Relaxed structures: Ta7W

A uniaxial stress strained Ta7W along [100]. Positive strain is tensile. The atoms and the rest of the lattice relaxed, so that the only stress is the imposed one.

Ta7W (Cmmm), -2% uniaxial strain along [100], relaxed in r2SCAN (VASP):
{"group": "Cmmm", "cell": {"a": 6.447, "b": 13.283, "c": 3.308}, "sites": [["Ta", "2a", 0, 0, 0], ["Ta", "4i", 0, 0.2473, 0], ["Ta", "8q", 0.2443, 0.3777, 0.5], ["W", "2b", 0, 0.5, 0]]}

Ta7W (Cmmm), -2% uniaxial strain along [100], relaxed in PBEsol (VASP):
{"group": "Cmmm", "cell": {"a": 6.405, "b": 13.172, "c": 3.282}, "sites": [["Ta", "2a", 0, 0, 0], ["Ta", "4i", 0, 0.2479, 0], ["Ta", "8q", 0.2451, 0.3773, 0.5], ["W", "2b", 0, 0.5, 0]]}

Ta7W (Cmmm), -1% uniaxial strain along [100], relaxed in r2SCAN (VASP):
{"group": "Cmmm", "cell": {"a": 6.513, "b": 13.232, "c": 3.297}, "sites": [["Ta", "2a", 0, 0, 0], ["Ta", "4i", 0, 0.2471, 0], ["Ta", "8q", 0.244, 0.3777, 0.5], ["W", "2b", 0, 0.5, 0]]}

Ta7W (Cmmm), -1% uniaxial strain along [100], relaxed in PBEsol (VASP):
{"group": "Cmmm", "cell": {"a": 6.47, "b": 13.119, "c": 3.269}, "sites": [["Ta", "2a", 0, 0, 0], ["Ta", "4i", 0, 0.2477, 0], ["Ta", "8q", 0.2447, 0.3772, 0.5], ["W", "2b", 0, 0.5, 0]]}

Ta7W (Cmmm), +1% uniaxial strain along [100], relaxed in r2SCAN (VASP):
{"group": "Cmmm", "cell": {"a": 6.644, "b": 13.127, "c": 3.273}, "sites": [["Ta", "2a", 0, 0, 0], ["Ta", "4i", 0, 0.2468, 0], ["Ta", "8q", 0.2432, 0.3776, 0.5], ["W", "2b", 0, 0.5, 0]]}

Ta7W (Cmmm), +1% uniaxial strain along [100], relaxed in PBEsol (VASP):
{"group": "Cmmm", "cell": {"a": 6.601, "b": 13.018, "c": 3.246}, "sites": [["Ta", "2a", 0, 0, 0], ["Ta", "4i", 0, 0.2475, 0], ["Ta", "8q", 0.2441, 0.3772, 0.5], ["W", "2b", 0, 0.5, 0]]}

Ta7W (Cmmm), +2% uniaxial strain along [100], relaxed in r2SCAN (VASP):
{"group": "Cmmm", "cell": {"a": 6.71, "b": 13.082, "c": 3.26}, "sites": [["Ta", "2a", 0, 0, 0], ["Ta", "4i", 0, 0.2467, 0], ["Ta", "8q", 0.2428, 0.3776, 0.5], ["W", "2b", 0, 0.5, 0]]}

Ta7W (Cmmm), +2% uniaxial strain along [100], relaxed in PBEsol (VASP):
{"group": "Cmmm", "cell": {"a": 6.666, "b": 12.973, "c": 3.235}, "sites": [["Ta", "2a", 0, 0, 0], ["Ta", "4i", 0, 0.2474, 0], ["Ta", "8q", 0.2437, 0.3772, 0.5], ["W", "2b", 0, 0.5, 0]]}

Ta7W (Cmmm), +2% uniaxial strain along [100], other dimensions held, relaxed in r2SCAN (VASP):
{"group": "Cmmm", "cell": {"a": 6.71, "b": 13.177, "c": 3.285}, "sites": [["Ta", "2a", 0, 0, 0], ["Ta", "4i", 0, 0.2466, 0], ["Ta", "8q", 0.2426, 0.3777, 0.5], ["W", "2b", 0, 0.5, 0]]}

Ta7W (Cmmm), +2% uniaxial strain along [100], other dimensions held, relaxed in PBEsol (VASP):
{"group": "Cmmm", "cell": {"a": 6.666, "b": 13.068, "c": 3.257}, "sites": [["Ta", "2a", 0, 0, 0], ["Ta", "4i", 0, 0.2473, 0], ["Ta", "8q", 0.2436, 0.3773, 0.5], ["W", "2b", 0, 0.5, 0]]}
